Relaxed structures: WAl5

In WAl5, one Al atom in 30 (site 3 of 3) was replaced by Nb, Re or Ir. All runs used one cell of 36 atoms, in which the atoms and the lattice relaxed.

Nb substituting for Al (site 3 of 3) in WAl5 (P6322), 1 in 30, relaxed in r2SCAN:
36
Lattice="0 8.4196 -0.0772 -7.3553 -4.2098 0.0386 0 -0.0813 8.8546" pbc="T T T"
Al -6.482 -2.816 0.046
Al -6.542 0 0
Al -1.633 0 0
Al -4.078 1.422 0.017
Al -1.588 2.768 0.029
Nb -3.974 4.21 -0.039
Al -4.94 5.567 2.145
Al -0.004 5.581 2.131
W -2.489 6.941 2.124
Al -0.02 8.379 2.145
Al -4.915 -0.047 2.221
Al -2.452 1.343 2.217
W -4.93 2.746 2.243
Al -2.408 4.148 2.212
W -7.346 -1.446 2.271
Al -0.843 6.963 4.341
Al -5.75 -1.457 4.445
Al -3.268 -0.041 4.427
Al -5.75 1.376 4.409
Al -0.843 1.375 4.437
Al -3.313 2.747 4.417
Al -5.723 4.169 4.389
Al -0.788 4.169 4.389
Al -3.313 5.592 4.36
W -4.93 -2.827 6.611
Al -2.452 -1.424 6.638
Al -4.915 -0.034 6.634
Al -0.02 -0.04 6.632
W -7.346 1.365 6.583
Al -4.94 2.771 6.632
Al -0.004 2.758 6.647
Al -2.408 4.19 6.565
W -2.489 1.398 6.654
Al -1.588 5.571 8.749
Al -4.078 -1.503 8.838
Al -6.482 2.734 8.809

Nb substituting for Al (site 3 of 3) in WAl5 (P6322), 1 in 30, relaxed in PBEsol:
36
Lattice="0 8.427 -0.0797 -7.3582 -4.2135 0.0398 0 -0.084 8.8498" pbc="T T T"
Al -6.48 -2.818 0.045
Al -6.55 0 0
Al -1.638 0 0
Al -4.077 1.434 0.016
Al -1.592 2.768 0.027
Nb -3.98 4.213 -0.04
Al -4.939 5.566 2.138
Al -0.005 5.585 2.128
W -2.49 6.945 2.121
Al -0.019 8.385 2.141
Al -4.916 -0.049 2.217
Al -2.451 1.34 2.216
W -4.932 2.747 2.24
Al -2.415 4.151 2.207
W -7.35 -1.449 2.268
Al -0.843 6.965 4.337
Al -5.752 -1.464 4.441
Al -3.265 -0.042 4.425
Al -5.752 1.38 4.409
Al -0.843 1.378 4.433
Al -3.316 2.743 4.413
Al -5.719 4.171 4.385
Al -0.782 4.171 4.385
Al -3.316 5.6 4.357
W -4.932 -2.831 6.61
Al -2.451 -1.424 6.634
Al -4.916 -0.035 6.633
Al -0.019 -0.042 6.629
W -7.35 1.365 6.582
W -2.49 1.397 6.649
Al -4.939 2.777 6.632
Al -0.005 2.757 6.643
Al -2.415 4.192 6.564
Al -1.592 5.575 8.743
Al -4.077 -1.518 8.834
Al -6.48 2.734 8.805

Re substituting for Al (site 3 of 3) in WAl5 (P6322), 1 in 30, relaxed in r2SCAN:
36
Lattice="0 8.3874 -0.1485 -7.2901 -4.1937 0.0742 0 -0.1557 8.8745" pbc="T T T"
Re -3.867 4.194 -0.074
Al -6.443 0 0
Al -1.622 0 0
Al -4.015 1.506 0.034
Al -6.385 2.839 -0.032
Al -1.602 2.772 0.01
Al -4.887 5.44 2.049
Al -2.447 4.063 2.142
Al -0.015 5.508 2.1
W -2.466 6.87 2.07
Al -0.026 8.312 2.086
Al -4.86 -0.095 2.204
Al -2.436 1.294 2.224
W -7.285 -1.475 2.26
W -4.911 2.66 2.29
Al -3.279 5.515 4.307
Al -0.818 6.896 4.29
Al -5.692 -1.465 4.44
Al -3.249 -0.078 4.437
Al -5.692 1.309 4.435
Al -0.818 1.336 4.436
Al -3.279 2.717 4.419
Al -5.68 4.116 4.363
Al -0.823 4.116 4.363
W -4.911 -2.816 6.584
Al -0.026 -0.08 6.64
W -7.285 1.319 6.614
Al -0.015 2.724 6.626
Al -2.447 4.169 6.584
Al -2.436 -1.449 6.651
Al -4.86 -0.061 6.67
W -2.466 1.361 6.656
Al -4.887 2.792 6.677
Al -1.602 5.46 8.716
Al -4.015 -1.661 8.84
Al -6.385 -2.994 8.907

Re substituting for Al (site 3 of 3) in WAl5 (P6322), 1 in 30, relaxed in PBEsol:
36
Lattice="0 8.3993 -0.1469 -7.2941 -4.1996 0.0734 0 -0.1543 8.87" pbc="T T T"
Re -3.883 4.2 -0.073
Al -6.454 0 0
Al -1.631 0 0
Al -4.014 1.515 0.031
Al -6.385 2.843 -0.03
Al -1.605 2.772 0.007
Al -4.889 5.447 2.047
Al -2.451 4.069 2.139
Al -0.016 5.516 2.101
W -2.464 6.885 2.073
Al -0.026 8.323 2.085
Al -4.861 -0.096 2.201
Al -2.437 1.296 2.222
W -7.289 -1.476 2.257
W -4.911 2.664 2.286
Al -3.283 5.53 4.306
Al -0.819 6.902 4.291
Al -5.695 -1.471 4.436
Al -3.246 -0.077 4.435
Al -5.695 1.317 4.434
Al -0.819 1.343 4.432
Al -3.283 2.715 4.418
Al -5.677 4.122 4.362
Al -0.816 4.122 4.362
W -4.911 -2.819 6.584
Al -2.437 -1.45 6.648
Al -0.026 -0.078 6.638
W -7.289 1.321 6.613
W -2.464 1.36 6.65
Al -0.016 2.729 6.622
Al -2.451 4.176 6.584
Al -4.861 -0.059 6.669
Al -4.889 2.798 6.677
Al -1.605 5.473 8.716
Al -4.014 -1.669 8.839
Al -6.385 -2.997 8.9

Ir substituting for Al (site 3 of 3) in WAl5 (P6322), 1 in 30, relaxed in r2SCAN:
36
Lattice="0 8.4133 -0.1011 -7.2462 -4.2067 0.0505 0 -0.1061 8.8847" pbc="T T T"
Ir -3.915 4.207 -0.051
Al -6.418 0 0
Al -1.621 0 0
Al -4.002 1.508 0.028
Al -1.628 2.78 -0.018
Al -6.362 2.853 0.009
Al -4.825 5.471 2.072
W -2.425 6.961 2.148
Al -0.018 8.364 2.131
W -7.242 -1.46 2.217
Al -4.826 -0.073 2.202
Al -2.42 1.334 2.223
Al -2.456 4.107 2.151
Al -0.015 5.547 2.153
W -4.873 2.682 2.309
Al -3.235 5.554 4.341
Al -0.797 6.94 4.349
Al -5.644 -1.442 4.416
Al -3.23 -0.053 4.442
Al -0.797 1.367 4.435
Al -3.235 2.753 4.443
Al -5.638 4.154 4.392
Al -0.823 4.154 4.392
Al -5.644 1.336 4.469
W -4.873 -2.788 6.576
W -2.425 1.346 6.636
Al -0.015 2.76 6.631
Al -2.456 4.2 6.632
Al -2.42 -1.44 6.662
Al -0.018 -0.057 6.653
Al -4.826 -0.033 6.682
W -7.242 1.354 6.668
Al -4.825 2.837 6.712
Al -1.628 5.527 8.802
Al -6.362 -2.959 8.876
Al -4.002 -1.614 8.856

Ir substituting for Al (site 3 of 3) in WAl5 (P6322), 1 in 30, relaxed in PBEsol:
36
Lattice="0 8.4224 -0.0981 -7.2528 -4.2112 0.049 0 -0.1031 8.8811" pbc="T T T"
Al -6.431 0 0
Al -1.629 0 0
Al -4.002 1.519 0.028
Al -1.628 2.78 -0.018
Al -6.362 2.856 0.009
Ir -3.924 4.211 -0.049
Al -2.46 4.112 2.147
Al -4.828 5.477 2.073
W -2.428 6.97 2.15
Al -0.018 8.373 2.133
W -7.249 -1.46 2.216
Al -4.83 -0.073 2.198
Al -2.422 1.337 2.221
Al -0.016 5.555 2.153
W -4.876 2.687 2.306
Al -3.24 5.566 4.342
Al -5.651 -1.445 4.414
Al -3.229 -0.052 4.441
Al -0.801 1.374 4.432
Al -3.24 2.754 4.441
Al -5.638 4.16 4.392
Al -0.821 4.16 4.392
Al -0.801 6.946 4.351
Al -5.651 1.342 4.467
W -4.876 -2.79 6.575
W -2.428 1.349 6.633
Al -0.016 2.765 6.63
Al -2.46 4.207 6.636
Al -2.422 -1.44 6.66
Al -0.018 -0.054 6.651
Al -4.83 -0.03 6.683
W -7.249 1.357 6.665
Al -4.828 2.843 6.71
Al -1.628 5.539 8.801
Al -6.362 -2.959 8.872
Al -4.002 -1.622 8.853
